Computed properties of NbMoRuCo (F-43m)

This crystal was derived from NbMoRuNi (F-43m; itself made from TiRu2Al by substitution) by replacing Ni by Co.

PBEsol: plane-wave DFT (VASP), gave the structure
PET-OMat-S: machine-learned potential, relaxed for itself
r2SCAN: meta-GGA DFT (Quantum ESPRESSO), at the PBEsol geometry
WC: all-electron DFT with the Wu-Cohen GGA (FLEUR), at the PBEsol geometry

Computing times, on virtual CPUs of a shared AMD EPYC server
Method | k-points | One run
PBEsol (VASP) | 11×11×11 | not given
WC (FLEUR) | 11×11×11 | 13 min on 1 CPU
r2SCAN (Quantum ESPRESSO) | 11×11×11 | not given
PET-OMat-S | n/a | under 1 s on 1 CPU
One run is the wall time to compute the 4-atom cell from scratch, at fixed geometry with those k-points, plus any analysis of its bands, orbitals and charges, which differs between methods.

The Fermi velocity is from interpolated bands, which at times puts it 10 to 20% too low. The density of states is a broadened average over interpolated bands, and can be 20% or more from the value at the Fermi level itself. The spins were started parallel, and another order may lie lower. A review of the runs doubts the spin moment per atom, density of states and mean Fermi velocity from r2SCAN (Quantum ESPRESSO), as the run may have ended in a false, metastable or unconverged electronic or spin state.

Cubic, F-43m (No. 216), with a = 6.080 Å
Co 4a (0, 0, 0)
Nb 4b (0, 0, 1/2)
Mo 4c (1/4, 1/4, 1/4)
Ru 4d (1/4, 1/4, 3/4)

At 0 K, PET-OMat-S finds no imaginary vibration in a supercell of 32 atoms. In PBEsol it is unstable against its elements.

Property | PBEsol | PET-OMat-S | r2SCAN | WC
Formation energy (eV/atom) | 0.135 | 0.151 | n/a | n/a
Spin moment per atom (μB) | 0.13 | n/a | 0.01 | 0.28
Volume per atom (Å³) | 14.05 | 14.76 | n/a | n/a
Bulk modulus (GPa) | n/a | 193 | n/a | n/a
Density of states at E_F (states/eV per atom) | 1.58 | n/a | 1.51 | 1.73
Mean Fermi velocity (10⁵ m/s) | 1.9 | n/a | 1.8 | 1.9

It has no band gap in PBEsol, and the states at the Fermi level are mainly Co d and Ru d. In GPAW, PBEsol converged to another spin state. RPA@PBEsol in the program VASP has no result, as its orbitals don't keep the cell's spin state.